Relaxed structures: KLaTi2O6

In KLaTi2O6, every Ti atom was replaced by Zr or Sn. Each began in the structure of KLaTi2O6, and the atoms and the lattice relaxed within its symmetry.

KLaZr2O6 (Imm2), relaxed in HSE06 (VASP):
{"group": "Imm2", "cell": {"a": 5.848, "b": 8.156, "c": 5.815}, "sites": [["K", "2a", 0, 0, 0.0012], ["La", "2b", 0, 0.5, 0.9786], ["O", "2a", 0, 0, 0.555], ["O", "2b", 0, 0.5, 0.3918], ["O", "8e", 0.2319, 0.2952, 0.7695], ["Zr", "4d", 0, 0.2489, 0.4977]]}

KLaZr2O6 (Imm2), relaxed in PBEsol (VASP):
{"group": "Imm2", "cell": {"a": 5.83, "b": 8.129, "c": 5.807}, "sites": [["K", "2a", 0, 0, 0.0017], ["La", "2b", 0, 0.5, 0.9785], ["O", "2a", 0, 0, 0.5578], ["O", "2b", 0, 0.5, 0.3893], ["O", "8e", 0.2318, 0.2967, 0.7693], ["Zr", "4d", 0, 0.2493, 0.4976]]}

KLaZr2O6 (Imm2), relaxed in r2SCAN (VASP):
{"group": "Imm2", "cell": {"a": 5.858, "b": 8.172, "c": 5.834}, "sites": [["K", "2a", 0, 0, 0.0015], ["La", "2b", 0, 0.5, 0.9797], ["O", "2a", 0, 0, 0.5564], ["O", "2b", 0, 0.5, 0.3918], ["O", "8e", 0.2324, 0.2954, 0.7688], ["Zr", "4d", 0, 0.2491, 0.4977]]}

KLaZr2O6 (Imm2), relaxed in BEEF-vdW (VASP):
{"group": "Imm2", "cell": {"a": 5.916, "b": 8.245, "c": 5.876}, "sites": [["K", "2a", 0, 0, 0.0011], ["La", "2b", 0, 0.5, 0.9789], ["O", "2a", 0, 0, 0.5554], ["O", "2b", 0, 0.5, 0.3912], ["O", "8e", 0.2322, 0.2951, 0.7697], ["Zr", "4d", 0, 0.2486, 0.4974]]}

KLaSn2O6 (Imm2), held on the lattice of KLaTi2O6, relaxed in HSE06 (VASP):
{"group": "Imm2", "cell": {"a": 5.506, "b": 7.762, "c": 5.519}, "sites": [["K", "2a", 0, 0, 0.0028], ["La", "2b", 0, 0.5, 0.988], ["O", "2a", 0, 0, 0.5619], ["O", "2b", 0, 0.5, 0.4075], ["O", "8e", 0.2381, 0.293, 0.761], ["Sn", "4d", 0, 0.25, 0.4979]]}

KLaSn2O6 (Imm2), held on the lattice of KLaTi2O6, relaxed in PBEsol (VASP):
{"group": "Imm2", "cell": {"a": 5.501, "b": 7.748, "c": 5.514}, "sites": [["K", "2a", 0, 0, 0.0038], ["La", "2b", 0, 0.5, 0.9877], ["O", "2a", 0, 0, 0.5674], ["O", "2b", 0, 0.5, 0.4042], ["O", "8e", 0.2381, 0.2959, 0.7605], ["Sn", "4d", 0, 0.2499, 0.4974]]}

KLaSn2O6 (Imm2), held on the lattice of KLaTi2O6, relaxed in r2SCAN (VASP):
{"group": "Imm2", "cell": {"a": 5.528, "b": 7.789, "c": 5.539}, "sites": [["K", "2a", 0, 0, 0.0029], ["La", "2b", 0, 0.5, 0.9886], ["O", "2a", 0, 0, 0.5621], ["O", "2b", 0, 0.5, 0.4085], ["O", "8e", 0.2385, 0.2927, 0.7605], ["Sn", "4d", 0, 0.2499, 0.4979]]}

KLaSn2O6 (Imm2), held on the lattice of KLaTi2O6, relaxed in BEEF-vdW (VASP):
{"group": "Imm2", "cell": {"a": 5.597, "b": 7.865, "c": 5.629}, "sites": [["K", "2a", 0, 0, 0.003], ["La", "2b", 0, 0.5, 0.9875], ["O", "2a", 0, 0, 0.566], ["O", "2b", 0, 0.5, 0.403], ["O", "8e", 0.2376, 0.2952, 0.7613], ["Sn", "4d", 0, 0.2499, 0.4977]]}
